Relaxed structures: MgSe

In MgSe, one Mg atom in 27 was replaced by Mn or Cd. All runs used one cell of 54 atoms, in which the atoms and the lattice relaxed.

MgSe (F-43m), relaxed in vdW-DF2 (VASP):
{"group": "F-43m", "cell": {"a": 6.057}, "sites": [["Mg", "4a", 0, 0, 0], ["Se", "4d", 0.25, 0.25, 0.75]]}

MgSe (F-43m), relaxed in AM05 (VASP):
{"group": "F-43m", "cell": {"a": 5.957}, "sites": [["Mg", "4a", 0, 0, 0], ["Se", "4d", 0.25, 0.25, 0.75]]}

Mn substituting for Mg in MgSe (F-43m), 1 in 27, spin-polarized, relaxed in HSE06 (our DFT code):
{"group": "F-43m", "cell": {"a": 17.858}, "sites": [["Mg", "16e", "1/6", "1/6", "2/3"], ["Mg", "16e", 0.1667, 0.1667, 0.3333], ["Mg", "24f", 0, 0, 0.3334], ["Mg", "48h", 0.0001, 0.1666, 0.8334], ["Mn", "4a", 0, 0, 0], ["Se", "4d", 0.25, 0.25, 0.75], ["Se", "16e", 0.0831, 0.0831, 0.0831], ["Se", "16e", 0.0833, 0.0833, 0.4167], ["Se", "24g", 0.0833, 0.25, 0.25], ["Se", "48h", 0.0833, 0.0833, 0.75]]}

Mn substituting for Mg in MgSe (F-43m), 1 in 27, spin-polarized, relaxed in PBEsol (our DFT code):
{"group": "F-43m", "cell": {"a": 17.793}, "sites": [["Mg", "16e", 0.1667, 0.1667, 0.6667], ["Mg", "16e", 0.1667, 0.1667, 0.3333], ["Mg", "24f", 0, 0, 0.3334], ["Mg", "48h", 0, 0.1662, 0.8338], ["Mn", "4a", 0, 0, 0], ["Se", "4d", 0.25, 0.25, 0.75], ["Se", "16e", 0.0814, 0.0814, 0.0814], ["Se", "16e", 0.0834, 0.0834, 0.4166], ["Se", "24g", 0.0831, 0.25, 0.25], ["Se", "48h", 0.0833, 0.0833, 0.75]]}

Mn substituting for Mg in MgSe (F-43m), 1 in 27, spin-polarized, relaxed in r2SCAN (our DFT code):
{"group": "F-43m", "cell": {"a": 17.834}, "sites": [["Mg", "16e", 0.1667, 0.1667, 0.6667], ["Mg", "16e", 0.1667, 0.1667, 0.3333], ["Mg", "24f", 0, 0, 0.3334], ["Mg", "48h", 0.0001, 0.1665, 0.8335], ["Mn", "4a", 0, 0, 0], ["Se", "4d", 0.25, 0.25, 0.75], ["Se", "16e", 0.0827, 0.0827, 0.0827], ["Se", "16e", 0.0833, 0.0833, 0.4167], ["Se", "24g", 0.0832, 0.25, 0.25], ["Se", "48h", 0.0833, 0.0833, 0.75]]}

Mn substituting for Mg in MgSe (F-43m), 1 in 27, spin-polarized, relaxed in vdW-DF2 (VASP):
{"group": "F-43m", "cell": {"a": 18.165}, "sites": [["Mg", "16e", 0.1667, 0.1667, 0.3333], ["Mg", "16e", 0.1667, 0.1667, 0.6667], ["Mg", "24f", 0, 0, 0.3334], ["Mg", "48h", 0.0002, 0.1665, 0.8335], ["Mn", "4a", 0, 0, 0], ["Se", "4d", 0.25, 0.25, 0.75], ["Se", "16e", 0.0828, 0.0828, 0.0828], ["Se", "16e", 0.0833, 0.0833, 0.4167], ["Se", "24g", 0.0832, 0.25, 0.25], ["Se", "48h", 0.0833, 0.0833, 0.75]]}

Mn substituting for Mg in MgSe (F-43m), 1 in 27, spin-polarized, relaxed in r2SCAN+rVV10 (our DFT code):
{"group": "F-43m", "cell": {"a": 17.776}, "sites": [["Mg", "16e", 0.1667, 0.1667, 0.6667], ["Mg", "16e", 0.1667, 0.1667, 0.3333], ["Mg", "24f", 0, 0, 0.3334], ["Mg", "48h", 0.0001, 0.1665, 0.8335], ["Mn", "4a", 0, 0, 0], ["Se", "4d", 0.25, 0.25, 0.75], ["Se", "16e", 0.0826, 0.0826, 0.0826], ["Se", "16e", 0.0833, 0.0833, 0.4167], ["Se", "24g", 0.0832, 0.25, 0.25], ["Se", "48h", 0.0833, 0.0833, 0.75]]}

Cd substituting for Mg in MgSe (F-43m), 1 in 27, relaxed in HSE06 (our DFT code):
{"group": "F-43m", "cell": {"a": 17.882}, "sites": [["Cd", "4a", 0, 0, 0], ["Mg", "16e", 0.1666, 0.1666, 0.3334], ["Mg", "16e", 0.1667, 0.1667, 0.6667], ["Mg", "24f", 0, 0, 0.3333], ["Mg", "48h", 0.0003, 0.1672, 0.8328], ["Se", "4d", 0.25, 0.25, 0.75], ["Se", "16e", 0.0833, 0.0833, 0.4167], ["Se", "16e", 0.0856, 0.0856, 0.0856], ["Se", "24g", 0.0835, 0.25, 0.25], ["Se", "48h", 0.0834, 0.0834, 0.7499]]}

Cd substituting for Mg in MgSe (F-43m), 1 in 27, relaxed in PBEsol (our DFT code):
{"group": "F-43m", "cell": {"a": 17.827}, "sites": [["Cd", "4a", 0, 0, 0], ["Mg", "16e", 0.1666, 0.1666, 0.3334], ["Mg", "16e", 0.1667, 0.1667, 0.6667], ["Mg", "24f", 0, 0, 0.3334], ["Mg", "48h", 0.0003, 0.1671, 0.8329], ["Se", "4d", 0.25, 0.25, 0.75], ["Se", "16e", 0.0833, 0.0833, 0.4167], ["Se", "16e", 0.0852, 0.0852, 0.0852], ["Se", "24g", 0.0834, 0.25, 0.25], ["Se", "48h", 0.0834, 0.0834, 0.7499]]}

Cd substituting for Mg in MgSe (F-43m), 1 in 27, relaxed in r2SCAN (our DFT code):
{"group": "F-43m", "cell": {"a": 17.862}, "sites": [["Cd", "4a", 0, 0, 0], ["Mg", "16e", 0.1666, 0.1666, 0.3334], ["Mg", "16e", 0.1667, 0.1667, 0.6667], ["Mg", "24f", 0, 0, 0.3334], ["Mg", "48h", 0.0003, 0.1672, 0.8328], ["Se", "4d", 0.25, 0.25, 0.75], ["Se", "16e", 0.0833, 0.0833, 0.4167], ["Se", "16e", 0.0856, 0.0856, 0.0856], ["Se", "24g", 0.0835, 0.25, 0.25], ["Se", "48h", 0.0834, 0.0834, 0.7499]]}

Cd substituting for Mg in MgSe (F-43m), 1 in 27, relaxed in vdW-DF2 (VASP):
{"group": "F-43m", "cell": {"a": 18.205}, "sites": [["Cd", "4a", 0, 0, 0], ["Mg", "16e", 0.1666, 0.1666, 0.3334], ["Mg", "16e", 0.1667, 0.1667, 0.6667], ["Mg", "24f", 0, 0, 0.3333], ["Mg", "48h", 0.0004, 0.1674, 0.8326], ["Se", "4d", 0.25, 0.25, 0.75], ["Se", "16e", 0.0833, 0.0833, 0.4167], ["Se", "16e", 0.0869, 0.0869, 0.0869], ["Se", "24g", 0.0835, 0.25, 0.25], ["Se", "48h", 0.0834, 0.0834, 0.7499]]}

Cd substituting for Mg in MgSe (F-43m), 1 in 27, relaxed in AM05 (VASP):
{"group": "F-43m", "cell": {"a": 17.889}, "sites": [["Cd", "4a", 0, 0, 0], ["Mg", "16e", 0.1666, 0.1666, 0.3334], ["Mg", "16e", 0.1667, 0.1667, 0.6667], ["Mg", "24f", 0, 0, 0.3334], ["Mg", "48h", 0.0003, 0.1671, 0.8329], ["Se", "4d", 0.25, 0.25, 0.75], ["Se", "16e", 0.0833, 0.0833, 0.4167], ["Se", "16e", 0.0853, 0.0853, 0.0853], ["Se", "24g", 0.0835, 0.25, 0.25], ["Se", "48h", 0.0834, 0.0834, 0.7499]]}

Cd substituting for Mg in MgSe (F-43m), 1 in 27, relaxed in r2SCAN+rVV10 (our DFT code):
{"group": "F-43m", "cell": {"a": 17.803}, "sites": [["Cd", "4a", 0, 0, 0], ["Mg", "16e", 0.1667, 0.1667, 0.3333], ["Mg", "16e", 0.1667, 0.1667, 0.6667], ["Mg", "24f", 0, 0, 0.3334], ["Mg", "48h", 0.0003, 0.1672, 0.8328], ["Se", "4d", 0.25, 0.25, 0.75], ["Se", "16e", 0.0833, 0.0833, 0.4167], ["Se", "16e", 0.0856, 0.0856, 0.0856], ["Se", "24g", 0.0835, 0.25, 0.25], ["Se", "48h", 0.0834, 0.0834, 0.7499]]}
